Orthorhombic Pb10S4TeSe5 from first principles

Pb10S4TeSe5 was modelled from Pb5S2Se3 (I4/mmm; itself made from PbSe by substitution) by replacing 16.7% of the Se by Te in an ordered pattern.

How was it computed?
VASP relaxed the cell in PBEsol, with PBE PAW potentials (S, Se, Te, Pb_d), a 450 eV cutoff, Gaussian smearing of 0.02 eV. A copy was also relaxed with the machine-learned potential PET-MAD-S 1.6.

Computing times, on virtual CPUs of a shared server
Method | k-points | One run
PBEsol (VASP) | 4×3×3 | 4.3 min on 4 CPUs
r2SCAN (VASP) | 4×3×3 | 7.4 min on 2 CPUs
PET-MAD-S 1.6 | n/a | under 1 s on 1 CPU
One run is the wall time to compute the 20-atom cell from scratch, at fixed geometry with those k-points, plus any analysis of its bands, orbitals and charges, which differs between methods.

Spin-orbit coupling is left out of the properties listed below, though the crystal holds Pb and Te. The formation energy's elemental references include the S8 molecule.

Where are the atoms?
data_Pb10S4TeSe5
_symmetry_space_group_name_H-M 'Amm2'
_symmetry_Int_Tables_number 38
_cell_length_a 6.112
_cell_length_b 6.007
_cell_length_c 30.355
_cell_angle_alpha 90
_cell_angle_beta 90
_cell_angle_gamma 90
loop_
_atom_site_label
_atom_site_fract_x
_atom_site_fract_y
_atom_site_fract_z
S1 0.5 0 0.2014
S2 0 0 0.701
S3 0 0 0.3004
S4 0.5 0 0.7991
Te1 0 0 0.1004
Se1 0.5 0 0.6015
Se2 0 0 0.4994
Se3 0.5 0 0.9998
Se4 0.5 0 0.3989
Se5 0 0 0.8967
Pb1 0.5 0 0.2984
Pb2 0 0 0.7973
Pb3 0 0 0.2055
Pb4 0.5 0 0.7022
Pb5 0.5 0 0.103
Pb6 0 0 0.6026
Pb7 0 0 0.9958
Pb8 0.5 0 0.5007
Pb9 0 0 0.3983
Pb10 0.5 0 0.8976

What does the calculation predict?
Property | Method and value
Band gap (eV) | PBEsol gives 0.02
Formation energy (eV/atom) | PBEsol gives −0.520, PET-MAD-S 1.6 gives −0.655
Volume per atom (Å³) | PBEsol gives 27.87, PET-MAD-S 1.6 gives 29.06

The PBEsol gap is so narrow that the bands may be crossed or inverted.

What is known of its stability?
At 0 K, PET-MAD-S 1.6 finds it unstable, with imaginary vibration at the zone centre (down to 61i cm⁻¹). Its PBEsol energy of mixing from Pb5S2Se3 and Pb5S2Te3 in the I4/mmm structure is +9 meV/atom.